Relaxed structures: Ti2NbVSi8

In Ti2NbVSi8, every V atom was replaced by Ni, Mo or Ta. Each began in the structure of Ti2NbVSi8, and the atoms and the lattice relaxed within its symmetry.

Ti2NbVSi8 (Pmm2), relaxed in PBE (VASP):
{"group": "Pmm2", "cell": {"a": 3.519, "b": 3.581, "c": 13.539}, "sites": [["Nb", "1c", 0.5, 0, 0.3958], ["Si", "1a", 0, 0, 0.2454], ["Si", "1a", 0, 0, 0.5711], ["Si", "1b", 0, 0.5, 0.4511], ["Si", "1b", 0, 0.5, 0.7484], ["Si", "1c", 0.5, 0, 0.0558], ["Si", "1c", 0.5, 0, 0.7464], ["Si", "1d", 0.5, 0.5, 0.2464], ["Si", "1d", 0.5, 0.5, 0.9377], ["Ti", "1a", 0, 0, 0.8926], ["Ti", "1b", 0, 0.5, 0.1006], ["V", "1d", 0.5, 0.5, 0.6086]]}
